Relaxed structures: C32H34N2O2S2

In C32H34N2O2S2, every S atom was replaced by Se or Te. Each began in the structure of C32H34N2O2S2, and the atoms and the lattice relaxed within its symmetry.

C32H34N2O2S2 (P-1), relaxed in r2SCAN+rVV10:
{"group": "P-1", "cell": {"a": 5.025, "b": 8.171, "c": 15.771, "alpha": 82.79, "beta": 88.23, "gamma": 85.63}, "sites": [["C", "2i", 0.0843, 0.0734, 0.1751], ["C", "2i", 0.0858, 0.4988, 0.6591], ["C", "2i", 0.0929, 0.3085, 0.7958], ["C", "2i", 0.1054, 0.0089, 0.8646], ["C", "2i", 0.1102, 0.2327, 0.1283], ["C", "2i", 0.12, 0.7416, 0.5438], ["C", "2i", 0.2195, 0.3415, 0.7069], ["C", "2i", 0.2249, 0.9174, 0.9354], ["C", "2i", 0.2377, 0.0254, 0.2483], ["C", "2i", 0.2427, 0.5729, 0.5815], ["C", "2i", 0.2825, 0.8211, 0.4688], ["C", "2i", 0.2915, 0.3381, 0.1521], ["C", "2i", 0.3979, 0.1739, 0.9083], ["C", "2i", 0.4133, 0.1324, 0.2724], ["C", "2i", 0.4145, 0.014, 0.9664], ["C", "2i", 0.4416, 0.2867, 0.2241], ["H", "2i", 0.0516, 0.5921, 0.7033], ["H", "2i", 0.0838, 0.2709, 0.4762], ["H", "2i", 0.0991, 0.8225, 0.5944], ["H", "2i", 0.1143, 0.5252, 0.36], ["H", "2i", 0.1196, 0.4134, 0.8307], ["H", "2i", 0.122, 0.7019, 0.207], ["H", "2i", 0.1892, 0.9407, 0.4419], ["H", "2i", 0.2067, 0.2355, 0.6713], ["H", "2i", 0.2189, 0.9057, 0.2852], ["H", "2i", 0.2591, 0.4886, 0.5324], ["H", "2i", 0.3051, 0.7416, 0.4178], ["H", "2i", 0.3187, 0.4568, 0.1152], ["H", "2i", 0.4152, 0.6327, 0.7573], ["H", "2i", 0.4326, 0.3563, 0.7138], ["H", "2i", 0.4479, 0.5864, 0.6002], ["H", "2i", 0.4674, 0.9041, 0.6713], ["H", "2i", 0.4832, 0.8412, 0.4884], ["N", "2i", 0.2077, 0.1631, 0.8481], ["O", "2i", 0.4759, 0.705, 0.0884], ["S", "2i", 0.101, 0.7242, 0.9582]]}

C32H34N2O2Se2 (P-1), relaxed in rVV10:
{"group": "P-1", "cell": {"a": 4.929, "b": 8.192, "c": 16.26, "alpha": 82.23, "beta": 89.01, "gamma": 85.48}, "sites": [["C", "2i", 0.0802, 0.4953, 0.6567], ["C", "2i", 0.0852, 0.067, 0.18], ["C", "2i", 0.0989, 0.3134, 0.7944], ["C", "2i", 0.1073, 0.011, 0.8628], ["C", "2i", 0.1131, 0.7397, 0.5431], ["C", "2i", 0.1261, 0.2296, 0.1394], ["C", "2i", 0.2246, 0.3418, 0.7072], ["C", "2i", 0.2269, 0.9199, 0.9333], ["C", "2i", 0.2306, 0.0075, 0.2538], ["C", "2i", 0.239, 0.5694, 0.5807], ["C", "2i", 0.2762, 0.8201, 0.4697], ["C", "2i", 0.3128, 0.3264, 0.1695], ["C", "2i", 0.4045, 0.1768, 0.9085], ["C", "2i", 0.4141, 0.1052, 0.2837], ["C", "2i", 0.4162, 0.016, 0.9658], ["C", "2i", 0.4568, 0.2629, 0.2414], ["H", "2i", 0.0373, 0.5911, 0.6977], ["H", "2i", 0.095, 0.8209, 0.5921], ["H", "2i", 0.0971, 0.2715, 0.4765], ["H", "2i", 0.122, 0.5341, 0.3626], ["H", "2i", 0.1225, 0.6935, 0.2082], ["H", "2i", 0.1326, 0.4197, 0.8267], ["H", "2i", 0.1784, 0.9402, 0.4429], ["H", "2i", 0.2, 0.8856, 0.2867], ["H", "2i", 0.2143, 0.2318, 0.6754], ["H", "2i", 0.2531, 0.4849, 0.5332], ["H", "2i", 0.2976, 0.741, 0.42], ["H", "2i", 0.3499, 0.4483, 0.1375], ["H", "2i", 0.3939, 0.6639, 0.7354], ["H", "2i", 0.4425, 0.3596, 0.7132], ["H", "2i", 0.4504, 0.5819, 0.599], ["H", "2i", 0.4724, 0.9411, 0.6598], ["H", "2i", 0.4827, 0.8405, 0.4887], ["N", "2i", 0.2126, 0.1669, 0.8479], ["O", "2i", 0.4632, 0.7018, 0.088], ["Se", "2i", 0.0959, 0.7068, 0.9572]]}

C32H34N2O2Se2 (P-1), relaxed in r2SCAN+rVV10:
{"group": "P-1", "cell": {"a": 5.005, "b": 8.185, "c": 15.906, "alpha": 82.74, "beta": 88.6, "gamma": 85.52}, "sites": [["C", "2i", 0.0829, 0.0705, 0.1781], ["C", "2i", 0.0842, 0.4941, 0.6584], ["C", "2i", 0.0974, 0.308, 0.7954], ["C", "2i", 0.1079, 0.0081, 0.864], ["C", "2i", 0.1148, 0.7384, 0.5452], ["C", "2i", 0.121, 0.2314, 0.1361], ["C", "2i", 0.2246, 0.3401, 0.7074], ["C", "2i", 0.228, 0.918, 0.9346], ["C", "2i", 0.2288, 0.0135, 0.252], ["C", "2i", 0.2411, 0.5701, 0.5821], ["C", "2i", 0.2787, 0.8214, 0.4724], ["C", "2i", 0.3059, 0.3289, 0.1649], ["C", "2i", 0.4015, 0.1735, 0.9078], ["C", "2i", 0.4101, 0.1121, 0.2806], ["C", "2i", 0.416, 0.0145, 0.966], ["C", "2i", 0.4507, 0.2679, 0.2368], ["H", "2i", 0.0419, 0.5875, 0.7017], ["H", "2i", 0.0882, 0.2751, 0.4761], ["H", "2i", 0.0895, 0.8175, 0.596], ["H", "2i", 0.1136, 0.5342, 0.3616], ["H", "2i", 0.1186, 0.701, 0.2078], ["H", "2i", 0.1258, 0.413, 0.8297], ["H", "2i", 0.1817, 0.94, 0.4455], ["H", "2i", 0.2001, 0.893, 0.2861], ["H", "2i", 0.2172, 0.2325, 0.6731], ["H", "2i", 0.2599, 0.4869, 0.5331], ["H", "2i", 0.3086, 0.7434, 0.4215], ["H", "2i", 0.3407, 0.4495, 0.1317], ["H", "2i", 0.4014, 0.6583, 0.7412], ["H", "2i", 0.4372, 0.3584, 0.7147], ["H", "2i", 0.4465, 0.5846, 0.6013], ["H", "2i", 0.4762, 0.9323, 0.6627], ["H", "2i", 0.4772, 0.8439, 0.4938], ["N", "2i", 0.2109, 0.1625, 0.8479], ["O", "2i", 0.4701, 0.7059, 0.0894], ["Se", "2i", 0.0993, 0.7084, 0.9593]]}

C32H34N2O2Te2 (P-1), relaxed in rVV10:
{"group": "P-1", "cell": {"a": 4.976, "b": 8.397, "c": 16.162, "alpha": 97.84, "beta": 90.71, "gamma": 96.75}, "sites": [["C", "2i", 0.071, 0.5096, 0.6543], ["C", "2i", 0.0779, 0.7002, 0.7885], ["C", "2i", 0.0837, 0.9261, 0.1837], ["C", "2i", 0.1031, 0.2657, 0.5443], ["C", "2i", 0.1052, 0.9977, 0.8607], ["C", "2i", 0.121, 0.7657, 0.1456], ["C", "2i", 0.2088, 0.6683, 0.7033], ["C", "2i", 0.2292, 0.4369, 0.5806], ["C", "2i", 0.2311, 0.9905, 0.2588], ["C", "2i", 0.2348, 0.0818, 0.9333], ["C", "2i", 0.2679, 0.1844, 0.4748], ["C", "2i", 0.3081, 0.6789, 0.1797], ["C", "2i", 0.3931, 0.8313, 0.9042], ["C", "2i", 0.4157, 0.9026, 0.292], ["C", "2i", 0.4161, 0.985, 0.9647], ["C", "2i", 0.4575, 0.7483, 0.252], ["H", "2i", 0.0351, 0.4194, 0.6978], ["H", "2i", 0.0795, 0.1907, 0.5953], ["H", "2i", 0.0997, 0.5971, 0.8223], ["H", "2i", 0.104, 0.7292, 0.4795], ["H", "2i", 0.1326, 0.4726, 0.3678], ["H", "2i", 0.14, 0.2925, 0.2179], ["H", "2i", 0.1672, 0.0647, 0.4479], ["H", "2i", 0.199, 0.7708, 0.6678], ["H", "2i", 0.2012, 0.1095, 0.2907], ["H", "2i", 0.2431, 0.5159, 0.5313], ["H", "2i", 0.2984, 0.2584, 0.4237], ["H", "2i", 0.3421, 0.5586, 0.15], ["H", "2i", 0.3921, 0.3177, 0.7228], ["H", "2i", 0.4253, 0.6589, 0.7141], ["H", "2i", 0.4395, 0.4317, 0.6017], ["H", "2i", 0.4695, 0.1677, 0.4986], ["H", "2i", 0.4697, 0.0458, 0.6507], ["N", "2i", 0.1996, 0.8444, 0.8435], ["O", "2i", 0.4827, 0.2891, 0.0952], ["Te", "2i", 0.1281, 0.3141, 0.9635]]}

C32H34N2O2Te2 (P-1), relaxed in r2SCAN+rVV10:
{"group": "P-1", "cell": {"a": 5.051, "b": 8.372, "c": 15.821, "alpha": 97.46, "beta": 90.38, "gamma": 96.62}, "sites": [["C", "2i", 0.0761, 0.5097, 0.655], ["C", "2i", 0.0805, 0.7026, 0.7891], ["C", "2i", 0.0809, 0.9258, 0.1827], ["C", "2i", 0.1073, 0.9985, 0.8613], ["C", "2i", 0.111, 0.2654, 0.5454], ["C", "2i", 0.1176, 0.7664, 0.1437], ["C", "2i", 0.2095, 0.6689, 0.7028], ["C", "2i", 0.2278, 0.9897, 0.258], ["C", "2i", 0.2322, 0.4366, 0.5806], ["C", "2i", 0.2364, 0.0828, 0.934], ["C", "2i", 0.2786, 0.1826, 0.4773], ["C", "2i", 0.3032, 0.6799, 0.1773], ["C", "2i", 0.3924, 0.8333, 0.9037], ["C", "2i", 0.4113, 0.9021, 0.2904], ["C", "2i", 0.4165, 0.986, 0.9648], ["C", "2i", 0.4521, 0.7487, 0.2497], ["H", "2i", 0.0429, 0.421, 0.7003], ["H", "2i", 0.084, 0.1929, 0.5984], ["H", "2i", 0.0898, 0.7303, 0.4802], ["H", "2i", 0.1017, 0.6006, 0.8244], ["H", "2i", 0.1241, 0.4739, 0.3672], ["H", "2i", 0.1328, 0.2898, 0.2171], ["H", "2i", 0.1826, 0.0629, 0.4507], ["H", "2i", 0.1981, 0.1079, 0.2906], ["H", "2i", 0.1996, 0.7697, 0.6655], ["H", "2i", 0.2453, 0.5141, 0.5296], ["H", "2i", 0.3139, 0.255, 0.4247], ["H", "2i", 0.3362, 0.5601, 0.147], ["H", "2i", 0.3985, 0.3172, 0.7257], ["H", "2i", 0.4214, 0.6598, 0.714], ["H", "2i", 0.4382, 0.4323, 0.602], ["H", "2i", 0.4735, 0.167, 0.5035], ["H", "2i", 0.4743, 0.0466, 0.6522], ["N", "2i", 0.2005, 0.8465, 0.8434], ["O", "2i", 0.486, 0.2859, 0.096], ["Te", "2i", 0.1277, 0.3116, 0.9646]]}
